Relaxed structures: Cu4Ge2SeSTe4

In Cu4Ge2SeSTe4, every Ge atom was replaced by Si, Sn or Pb. Each began in the structure of Cu4Ge2SeSTe4, and the atoms and the lattice relaxed within its symmetry.

Cu4Ge2SeSTe4 (Cm), relaxed in HSE06:
{"group": "Cm", "cell": {"a": 7.084, "b": 12.416, "c": 7.08, "beta": 108.45}, "sites": [["Cu", "4b", 0, 0.1586, 0.5018], ["Cu", "4b", 0.0041, 0.3525, 0.994], ["Ge", "2a", 0.0002, 0.5, 0.5112], ["Ge", "2a", 0.4887, 0.5, 0.0004], ["S", "2a", 0.1269, 0.5, 0.8715], ["Se", "2a", 0.1214, 0, 0.3793], ["Te", "4b", 0.122, 0.3309, 0.3749], ["Te", "4b", 0.1235, 0.1712, 0.8799]]}

Cu4Si2SeSTe4 (Cm), relaxed in PBEsol:
{"group": "Cm", "cell": {"a": 6.885, "b": 12.118, "c": 6.886, "beta": 106.71}, "sites": [["Cu", "4b", 0.0011, 0.1579, 0.5008], ["Cu", "4b", 0.005, 0.3529, 0.9933], ["S", "2a", 0.1303, 0.5, 0.8684], ["Se", "2a", 0.1263, 0, 0.3742], ["Si", "2a", 0.4801, 0.5, 0.0044], ["Si", "2a", 0.4961, 0, 0.5196], ["Te", "4b", 0.1225, 0.3331, 0.3748], ["Te", "4b", 0.1233, 0.1692, 0.8795]]}

Cu4Si2SeSTe4 (Cm), relaxed in HSE06:
{"group": "Cm", "cell": {"a": 7.021, "b": 12.292, "c": 7.017, "beta": 109.81}, "sites": [["Cu", "4b", 0.4957, 0.1452, 0.0069], ["Cu", "4b", 0.4984, 0.3431, 0.4991], ["S", "2a", 0.3656, 0, 0.1358], ["Se", "2a", 0.3723, 0.5, 0.6273], ["Si", "2a", 0.0116, 0, 0.002], ["Si", "2a", 0.4971, 0, 0.4883], ["Te", "4b", 0.3819, 0.3323, 0.1152], ["Te", "4b", 0.3824, 0.1655, 0.6203]]}

Cu4Sn2SeSTe4 (Cm), relaxed in PBEsol:
{"group": "Cm", "cell": {"a": 7.146, "b": 12.572, "c": 7.143, "beta": 106.78}, "sites": [["Cu", "4b", 0.0014, 0.1628, 0.4978], ["Cu", "4b", 0.495, 0.1522, 0.0057], ["S", "2a", 0.3925, 0, 0.1087], ["Se", "2a", 0.3965, 0.5, 0.6026], ["Sn", "2a", 0.0045, 0.5, 0.4859], ["Sn", "2a", 0.014, 0, 0.9957], ["Te", "4b", 0.3639, 0.3197, 0.1314], ["Te", "4b", 0.3677, 0.1781, 0.6368]]}

Cu4Sn2SeSTe4 (Cm), relaxed in HSE06:
{"group": "Cm", "cell": {"a": 7.237, "b": 12.749, "c": 7.237, "beta": 107.97}, "sites": [["Cu", "4b", 0.0042, 0.3491, 0.995], ["Cu", "4b", 0.4977, 0.3381, 0.503], ["S", "2a", 0.1168, 0.5, 0.8835], ["Se", "2a", 0.109, 0, 0.3908], ["Sn", "2a", 0.4914, 0.5, 0.0007], ["Sn", "2a", 0.499, 0, 0.5092], ["Te", "4b", 0.1273, 0.3247, 0.3682], ["Te", "4b", 0.1309, 0.1771, 0.8735]]}

Cu4Pb2SeSTe4 (Cm), relaxed in PBEsol:
{"group": "Cm", "cell": {"a": 7.226, "b": 12.871, "c": 7.225, "beta": 107.87}, "sites": [["Cu", "4b", 0.494, 0.1539, 0.0072], ["Cu", "4b", 0.4982, 0.3359, 0.5001], ["Pb", "2a", 0.0033, 0.5, 0.486], ["Pb", "2a", 0.015, 0, 0.9968], ["S", "2a", 0.4093, 0, 0.0954], ["Se", "2a", 0.4072, 0.5, 0.5897], ["Te", "4b", 0.3596, 0.3122, 0.1355], ["Te", "4b", 0.3626, 0.1847, 0.6414]]}

Cu4Pb2SeSTe4 (Cm), relaxed in HSE06:
{"group": "Cm", "cell": {"a": 7.289, "b": 12.925, "c": 7.294, "beta": 106.92}, "sites": [["Cu", "4b", 0.0041, 0.3475, 0.9947], ["Cu", "4b", 0.4982, 0.3369, 0.5027], ["Pb", "2a", 0.4903, 0.5, 0.0032], ["Pb", "2a", 0.4977, 0, 0.5103], ["S", "2a", 0.1061, 0.5, 0.8931], ["Se", "2a", 0.1013, 0, 0.4005], ["Te", "4b", 0.1325, 0.3197, 0.3627], ["Te", "4b", 0.1357, 0.1824, 0.8681]]}

Cu4Sn2SeSTe4 (Cm), held on the lattice of Cu4Ge2SeSTe4, relaxed in r2SCAN:
{"group": "Cm", "cell": {"a": 7.035, "b": 12.334, "c": 7.035, "beta": 106.44}, "sites": [["Cu", "4b", 0.0029, 0.1625, 0.4965], ["Cu", "4b", 0.4958, 0.1518, 0.0047], ["S", "2a", 0.3888, 0, 0.1115], ["Se", "2a", 0.3949, 0.5, 0.6051], ["Sn", "2a", 0.0045, 0.5, 0.4864], ["Sn", "2a", 0.0131, 0, 0.9959], ["Te", "4b", 0.3639, 0.3203, 0.1309], ["Te", "4b", 0.3685, 0.1777, 0.6367]]}

Cu4Sn2SeSTe4 (Cm), held on the lattice of Cu4Ge2SeSTe4, relaxed in PBEsol:
{"group": "Cm", "cell": {"a": 6.963, "b": 12.256, "c": 6.966, "beta": 105.94}, "sites": [["Cu", "4b", 0.0037, 0.1621, 0.4958], ["Cu", "4b", 0.4956, 0.1513, 0.0047], ["S", "2a", 0.3902, 0, 0.1103], ["Se", "2a", 0.3969, 0.5, 0.6033], ["Sn", "2a", 0.0051, 0.5, 0.4863], ["Sn", "2a", 0.0132, 0, 0.9956], ["Te", "4b", 0.3621, 0.3187, 0.1317], ["Te", "4b", 0.3678, 0.1792, 0.6383]]}

Cu4Sn2SeSTe4 (Cm), held on the lattice of Cu4Ge2SeSTe4, relaxed in HSE06:
{"group": "Cm", "cell": {"a": 7.085, "b": 12.416, "c": 7.08, "beta": 108.45}, "sites": [["Cu", "4b", 0.0043, 0.3503, 0.9945], ["Cu", "4b", 0.4974, 0.3387, 0.5035], ["S", "2a", 0.1164, 0.5, 0.884], ["Se", "2a", 0.1075, 0, 0.3924], ["Sn", "2a", 0.492, 0.5, 0.0009], ["Sn", "2a", 0.4986, 0, 0.5085], ["Te", "4b", 0.1271, 0.3231, 0.3669], ["Te", "4b", 0.1322, 0.1791, 0.874]]}
